Cubic RuAuZn2 from first principles

This crystal was built from RuCuZn2 (Fm-3m) by replacing Cu by Au.

How was it computed?
r2SCAN: meta-GGA DFT (our DFT code), gave the structure
HSE06: hybrid DFT (our DFT code), relaxed for itself

Computing times, on virtual CPUs of a shared AMD EPYC server
Method | k-points | One run
r2SCAN (our DFT code) | 11×11×11 | 20 s on 1 CPU
rMS-RPBEl (VASP) | 11×11×11 | not given
r2SCAN+SOC (our DFT code) | 11×11×11 | 35 s on 1 CPU
HSE06 (our DFT code) | 9×9×9 | 28 s on 4 CPUs
PBEsol+DMFT (w2dynamics) | 18×18×18 | not given
One run is the wall time to compute the 4-atom cell from scratch, at fixed geometry with those k-points, plus any analysis of its bands, orbitals and charges, which differs between methods. DMFT's k-points and times are for primitive cells, which can have fewer atoms, and one run covers its bands and all the iterations of its loop.

The plasma energy is the unscreened one, from the bands' slopes on the Fermi surface, which was sampled on a fine grid of its own, and not on the k-mesh. It is not the plasmon's energy, which is shifted by transitions between bands. Among metals that have been measured, Drude fits to optical data mostly come within 10% of such values for simple and noble metals. They are up to about 40% lower for transition metals and their compounds, and lower still for strongly correlated ones. Spin-orbit coupling can matter with Au: in tests on metals with 5d elements, it lowered the plasma energy by 5% typically and 17% at most. The resistivity is only the part that phonons cause in a perfect, ordered crystal, by the Boltzmann equation with harmonic phonons and no thermal expansion. In tests, half of 74 compounds measured 1.1 to 2 times r2SCAN's value, or 1.2 to 2.1 times PBEsol's, in part from their defects. A quarter measured more, carbides often several times as much, and a few about a third less than was computed. Spin-orbit coupling is left out, and can matter with Au: in tests with Ta, W, Re, Ir and Pt, leaving it out put the resistivity 4 to 36% low. HSE06 tends to make a metal's bands too wide and its moments too large, so a GGA is often nearer to measurement.

Where are the atoms?
data_RuAuZn2
_symmetry_space_group_name_H-M 'Fm-3m'
_symmetry_Int_Tables_number 225
_cell_length_a 6.096
_cell_length_b 6.096
_cell_length_c 6.096
_cell_angle_alpha 90
_cell_angle_beta 90
_cell_angle_gamma 90
loop_
_atom_site_label
_atom_site_fract_x
_atom_site_fract_y
_atom_site_fract_z
Au1 0 0 0.5
Zn1 0.25 0.25 0.25
Ru1 0 0 0

What does the calculation predict?
Property | r2SCAN | HSE06
Formation energy (eV/atom) | −0.101 | −0.127
Volume per atom (Å³) | 14.16 | 14.27
Resistivity from phonons at 300 K (mean over directions), in μΩ cm | 5.23 | n/a
Drude plasma energy (mean over directions), in eV | 5.20 | n/a

It has no band gap in r2SCAN, and the states at the Fermi level are mainly Ru d. It has none in HSE06 either. Dynamical mean-field theory (PBEsol+DMFT in w2dynamics; U = 4.7 eV and J = 0.62 eV on Ru d) describes the paramagnet at 600 K. Such results depend on U and J. The paramagnet is a Fermi liquid. It has a mass enhancement of 1.2 and no large unscreened d moment.

What is known of its stability?
At 0 K, r2SCAN finds no imaginary vibration in a supercell of 256 atoms.